Relaxed structures: YTl2BiS4

In YTl2BiS4, a fraction x of the S atoms was replaced by Se. Every composition used one cell of 8 atoms with 4 of these sites, and the atoms and the lattice relaxed.

YTl2BiS4 (P2/m), relaxed in LAK (VASP):
{"group": "P2/m", "cell": {"a": 7.196, "b": 4.133, "c": 7.978, "beta": 107.36}, "sites": [["Bi", "1g", 0.5, 0, 0.5], ["S", "2m", 0.2245, 0, 0.6965], ["S", "2n", 0.2572, 0.5, 0.2984], ["Tl", "1a", 0, 0, 0], ["Tl", "1e", 0.5, 0.5, 0], ["Y", "1f", 0, 0.5, 0.5]]}

YTl2BiSeS3 (Pm), relaxed in PBEsol (our DFT code):
{"group": "Pm", "cell": {"a": 7.055, "b": 4.057, "c": 7.727, "beta": 107.5}, "sites": [["Bi", "1a", 0.501, 0, 0.4972], ["S", "1a", 0.7749, 0, 0.2966], ["S", "1b", 0.252, 0.5, 0.287], ["S", "1b", 0.741, 0.5, 0.7006], ["Se", "1a", 0.2331, 0, 0.7175], ["Tl", "1a", 0.9949, 0, 0.0041], ["Tl", "1b", 0.5089, 0.5, 0.0046], ["Y", "1b", 0.9943, 0.5, 0.4924]]}

YTl2BiSe2S2 (P2/m), relaxed in PBEsol (our DFT code):
{"group": "P2/m", "cell": {"a": 7.133, "b": 4.089, "c": 7.812, "beta": 107.8}, "sites": [["Bi", "1g", 0.5, 0, 0.5], ["S", "2m", 0.2258, 0, 0.6973], ["Se", "2n", 0.252, 0.5, 0.278], ["Tl", "1a", 0, 0, 0], ["Tl", "1e", 0.5, 0.5, 0], ["Y", "1f", 0, 0.5, 0.5]]}

YTl2BiSe2S2 (P2/m), relaxed in LAK (VASP):
{"group": "P2/m", "cell": {"a": 7.348, "b": 4.209, "c": 8.147, "beta": 107.38}, "sites": [["Bi", "1g", 0.5, 0, 0.5], ["S", "2m", 0.222, 0, 0.6889], ["Se", "2n", 0.2556, 0.5, 0.2869], ["Tl", "1a", 0, 0, 0], ["Tl", "1e", 0.5, 0.5, 0], ["Y", "1f", 0, 0.5, 0.5]]}

YTl2BiSe3S (Pm), relaxed in PBEsol (our DFT code):
{"group": "Pm", "cell": {"a": 7.191, "b": 4.128, "c": 7.849, "beta": 107.75}, "sites": [["Bi", "1a", 0.5014, 0, 0.4981], ["S", "1a", 0.7766, 0, 0.3024], ["Se", "1a", 0.2316, 0, 0.7109], ["Se", "1b", 0.2508, 0.5, 0.2757], ["Se", "1b", 0.7456, 0.5, 0.7145], ["Tl", "1a", 0.9939, 0, 0.0033], ["Tl", "1b", 0.5066, 0.5, 0.0036], ["Y", "1b", 0.9934, 0.5, 0.4914]]}

YTl2BiSe4 (P2/m), relaxed in PBEsol (our DFT code):
{"group": "P2/m", "cell": {"a": 7.255, "b": 4.167, "c": 7.892, "beta": 107.72}, "sites": [["Bi", "1g", 0.5, 0, 0.5], ["Se", "2m", 0.2299, 0, 0.7111], ["Se", "2n", 0.2533, 0.5, 0.2835], ["Tl", "1a", 0, 0, 0], ["Tl", "1e", 0.5, 0.5, 0], ["Y", "1f", 0, 0.5, 0.5]]}

YTl2BiSe4 (P2/m), relaxed in LAK (VASP):
{"group": "P2/m", "cell": {"a": 7.488, "b": 4.305, "c": 8.244, "beta": 107.48}, "sites": [["Bi", "1g", 0.5, 0, 0.5], ["Se", "2m", 0.2266, 0, 0.7021], ["Se", "2n", 0.2562, 0.5, 0.2932], ["Tl", "1a", 0, 0, 0], ["Tl", "1e", 0.5, 0.5, 0], ["Y", "1f", 0, 0.5, 0.5]]}
